Relaxed structures: MgTi2O4

Biaxial strain was applied to MgTi2O4 in the (001) plane. Positive strain is tensile. The atoms and the rest of the lattice relaxed, so that the only stress is the imposed one.

MgTi2O4 (Fd-3m), -1% biaxial strain in the (001) plane, spin-polarized, relaxed in r2SCAN (VASP):
{"group": "I4_1/amd", "origin": 2, "cell": {"a": 5.944, "c": 8.587}, "sites": [["Mg", "4b", 0, 0.25, 0.375], ["O", "16h", 0, 0.0127, 0.7605], ["Ti", "8c", 0, 0, 0]]}

MgTi2O4 (Fd-3m), -1% biaxial strain in the (001) plane, spin-polarized, relaxed in PBEsol (VASP) (doubtful):
{"group": "I4_1/amd", "origin": 2, "cell": {"a": 5.902, "c": 8.537}, "sites": [["Mg", "4b", 0, 0.25, 0.375], ["O", "16h", 0, 0.0135, 0.7611], ["Ti", "8c", 0, 0, 0]]}

MgTi2O4 (Fd-3m), +1% biaxial strain in the (001) plane, spin-polarized, relaxed in r2SCAN (VASP):
{"group": "I4_1/amd", "origin": 2, "cell": {"a": 6.064, "c": 8.389}, "sites": [["Mg", "4b", 0, 0.25, 0.375], ["O", "16h", 0, 0.0188, 0.7551], ["Ti", "8c", 0, 0, 0]]}

MgTi2O4 (Fd-3m), +1% biaxial strain in the (001) plane, spin-polarized, relaxed in PBEsol (VASP) (doubtful):
{"group": "I4_1/amd", "origin": 2, "cell": {"a": 6.021, "c": 8.321}, "sites": [["Mg", "4b", 0, 0.25, 0.375], ["O", "16h", 0, 0.0199, 0.7554], ["Ti", "8c", 0, 0, 0]]}

MgTi2O4 (Fd-3m), +2% biaxial strain in the (001) plane, spin-polarized, relaxed in r2SCAN (VASP):
{"group": "I4_1/amd", "origin": 2, "cell": {"a": 6.124, "c": 8.281}, "sites": [["Mg", "4b", 0, 0.25, 0.375], ["O", "16h", 0, 0.0218, 0.7522], ["Ti", "8c", 0, 0, 0]]}

MgTi2O4 (Fd-3m), +2% biaxial strain in the (001) plane, spin-polarized, relaxed in PBEsol (VASP) (doubtful):
{"group": "I4_1/amd", "origin": 2, "cell": {"a": 6.081, "c": 8.203}, "sites": [["Mg", "4b", 0, 0.25, 0.375], ["O", "16h", 0, 0.0231, 0.7523], ["Ti", "8c", 0, 0, 0]]}

MgTi2O4 (Fd-3m), +2% biaxial strain in the (001) plane, other dimensions held, spin-polarized, relaxed in r2SCAN (VASP):
{"group": "I4_1/amd", "origin": 2, "cell": {"a": 6.124, "c": 8.49}, "sites": [["Mg", "4b", 0, 0.25, 0.375], ["O", "16h", 0, 0.0193, 0.7562], ["Ti", "8c", 0, 0, 0]]}

MgTi2O4 (Fd-3m), +2% biaxial strain in the (001) plane, other dimensions held, spin-polarized, relaxed in PBEsol (VASP) (doubtful):
{"group": "I4_1/amd", "origin": 2, "cell": {"a": 6.081, "c": 8.431}, "sites": [["Mg", "4b", 0, 0.25, 0.375], ["O", "16h", 0, 0.0204, 0.7567], ["Ti", "8c", 0, 0, 0]]}
